Relaxed structures: BiSbSe3

Superlattices of BiSbSe3 and GaSbSe3 were built with (001) interfaces. Each has n planes of Bi and then n of Ga, and n was varied. Indices refer to the conventional cell of the ordered crystal (Cc). Each stands free: its atoms and lattice relaxed, so the two kinds of layer share one in-plane lattice. The two pure crystals are given unstrained, in the same structure.

GaBiSb2Se6 (P1), 2 + 2 superlattice, relaxed in PBE (VASP):
20
Lattice="6.6442 -0.0723 0.1063 -2.0722 6.7006 -0.1826 -2.9608 2.1408 13.9874" pbc="T T T"
Se 5.304 1.692 0.365
Se 1.694 2.761 1.166
Sb 0.857 5.164 1.952
Ga 3.967 2.686 2.128
Se -1.652 4.902 2.864
Se 3.942 1.082 3.938
Se 1.623 4.208 5.054
Ga 2.356 1.868 5.552
Sb -0.95 4.371 5.659
Se -1.497 6.965 6.115
Se 3.712 2.057 7.561
Bi 2.559 4.433 8.51
Se -0.28 4.301 8.564
Sb -0.487 6.986 8.995
Se -3.035 7.06 9.898
Se 2.713 3.053 10.834
Se 0.266 6.5 11.769
Sb -2.339 5.889 12.246
Bi 0.526 3.723 12.381
Se -3.164 7.991 13.559
